Relaxed structures: LaGdB12

A uniaxial stress strained LaGdB12 along [110]. Positive strain is tensile. The atoms and the rest of the lattice relaxed, so that the only stress is the imposed one.

LaGdB12 (Fm-3m), spin-polarized, relaxed in PBEsol (VASP):
{"group": "Fm-3m", "cell": {"a": 8.221}, "sites": [["B", "48g", 0.0996, 0.25, 0.25], ["Gd", "4b", 0, 0, 0.5], ["La", "4a", 0, 0, 0]]}

LaGdB12 (Fm-3m), -1% uniaxial strain along [110], spin-polarized, relaxed in PBEsol (VASP):
{"group": "Immm", "cell": {"a": 5.755, "b": 5.846, "c": 8.223}, "sites": [["B", "4j", 0, 0.5, 0.0995], ["B", "4j", 0, 0.5, 0.4003], ["B", "16o", 0.1514, 0.3506, 0.2499], ["Gd", "2c", 0, 0, 0.5], ["La", "2a", 0, 0, 0]]}

LaGdB12 (Fm-3m), +1% uniaxial strain along [110], spin-polarized, relaxed in PBEsol (VASP):
{"group": "Immm", "cell": {"a": 5.781, "b": 5.871, "c": 8.22}, "sites": [["B", "4j", 0, 0.5, 0.0996], ["B", "4j", 0, 0.5, 0.4003], ["B", "16o", 0.1513, 0.3506, 0.2499], ["Gd", "2c", 0, 0, 0.5], ["La", "2a", 0, 0, 0]]}

LaGdB12 (Fm-3m), +2% uniaxial strain along [110], spin-polarized, relaxed in PBEsol (VASP):
{"group": "Immm", "cell": {"a": 5.75, "b": 5.93, "c": 8.218}, "sites": [["B", "4j", 0, 0.5, 0.0996], ["B", "4j", 0, 0.5, 0.4002], ["B", "16o", 0.1523, 0.3516, 0.2498], ["Gd", "2c", 0, 0, 0.5], ["La", "2a", 0, 0, 0]]}

LaGdB12 (Fm-3m), +2% uniaxial strain along [110], other dimensions held, spin-polarized, relaxed in PBEsol (VASP):
{"group": "Immm", "cell": {"a": 5.813, "b": 5.93, "c": 8.221}, "sites": [["B", "4j", 0, 0.5, 0.0997], ["B", "4j", 0, 0.5, 0.4002], ["B", "16o", 0.1515, 0.351, 0.2499], ["Gd", "2c", 0, 0, 0.5], ["La", "2a", 0, 0, 0]]}
